Relaxed structures: Co2Pt3Ni2

The amount of Au in Co2Pt3Ni2 was varied, by putting it in place of one Pt atom (next to 3 Ni and 9 Pt) in cells of 28 and 14 atoms. In each cell the atoms and the lattice relaxed.

Au substituting for Pt (next to 3 Ni and 9 Pt) in Co2Pt3Ni2 (R3m), 8.33% Au, spin-polarized, relaxed in PBEsol:
{"group": "R3m", "cell": {"a": 5.3, "c": 44.304}, "sites": [["Au", "3a", 0, 0, 0.0689], ["Co", "3a", 0, 0, 0.5053], ["Co", "3a", 0, 0, 0.9254], ["Co", "9b", 0.0042, 0.5021, 0.9252], ["Co", "9b", 0.006, 0.503, 0.5052], ["Ni", "3a", 0, 0, 0.2148], ["Ni", "3a", 0, 0, 0.3549], ["Ni", "9b", 0.0011, 0.5006, 0.2154], ["Ni", "9b", 0.007, 0.5035, 0.3542], ["Pt", "3a", 0, 0, 0.6391], ["Pt", "3a", 0, 0, 0.7905], ["Pt", "9b", 0.0001, 0.5001, 0.069], ["Pt", "9b", 0.1667, 0.3334, 0.9733], ["Pt", "9b", 0.167, 0.334, 0.1247]]}

Au substituting for Pt (next to 3 Ni and 9 Pt) in Co2Pt3Ni2 (R3m), 16.7% Au, spin-polarized, relaxed in PBEsol:
14
Lattice="-1.3287 2.3013 0 2.6573 0 0 -1.3287 0.7671 -29.5389" pbc="T T T"
Pt 0 1.534 -27.734
Au -1.329 2.301 -25.208
Ni 1.329 0.767 -23.016
Pt 0 1.534 -20.907
Co -1.329 2.301 -18.796
Ni 1.329 0.767 -16.88
Co 0 1.534 -14.959
Pt -1.329 2.301 -12.871
Pt 1.329 0.767 -10.444
Ni 0 1.534 -8.349
Pt -1.329 2.301 -6.229
Co 1.329 0.767 -4.12
Ni 0 1.534 -2.203
Co -1.329 2.301 -0.287
